Crystal record: Ti2TeSe5 (Pm)

This crystal was built from TiSe3 (P21/m) by replacing 16.7% of the Se by Te in an ordered pattern.

Method
We optimised the atoms and lattice with plane-wave r2SCAN+D3(BJ), keeping the symmetry. For comparison we relaxed it with the hybrid HSE06+D3(BJ) and rVV10.

Computing times, on virtual CPUs of a shared AMD EPYC server
Method | k-points | One run
r2SCAN+D3(BJ) | 7×11×4 | 3.2 min on 1 CPU
rVV10 | 7×11×4 | 2.6 min on 1 CPU
r2SCAN | 7×11×4 | 2.5 min on 1 CPU
HSE06+D3(BJ) | 6×9×3 | 3 min on 4 CPUs
One run is the wall time to compute the 8-atom cell from scratch, at fixed geometry with those k-points, plus any analysis of its bands, orbitals and charges, which differs between methods.

HSE06+D3(BJ): In tests on layered crystals, this functional made a layer's own lattice about 1% too small, and put the layers about 3% too close. HSE06+D3(BJ) tends to make a metal's bands too wide and its moments too large, so a GGA is often nearer to measurement. The density of states is a broadened average over interpolated bands, and can be 20% or more from the value at the Fermi level itself.

Structure
The crystal is monoclinic (Pm). Its primitive cell in POSCAR format:
Ti2TeSe5
1.0
5.3525 0 -0.0139
0 3.5769 0
-1.1037 0 9.5197
Ti Te Se
2 1 5
Direct
0.215 0.75 0.3471
0.786 0.25 0.6471
0.0582 0.75 0.8444
0.9634 0.25 0.1868
0.5829 0.75 0.7968
0.397 0.25 0.1839
0.7411 0.75 0.4502
0.2564 0.25 0.5437

Properties
Formation energy (eV/atom): r2SCAN+D3(BJ) gives −0.899, HSE06+D3(BJ) gives −0.912, rVV10 gives −0.726
Volume per atom (Å³): r2SCAN+D3(BJ) gives 22.78, HSE06+D3(BJ) gives 20.99, rVV10 gives 23.69
Bulk modulus (GPa): rVV10 gives 31
Density of states within 0.4 eV of E_F (states/eV per atom): r2SCAN+D3(BJ) gives 0.18, HSE06+D3(BJ) gives 0.13, rVV10 gives 0.27
Shear modulus (GPa): rVV10 gives 15

It has no band gap in r2SCAN+D3(BJ), and the states at the Fermi level are mainly Ti d, Se p and Te p. It has none in HSE06+D3(BJ) either.

Stability
At 0 K, r2SCAN+D3(BJ) finds no imaginary vibration at the zone centre.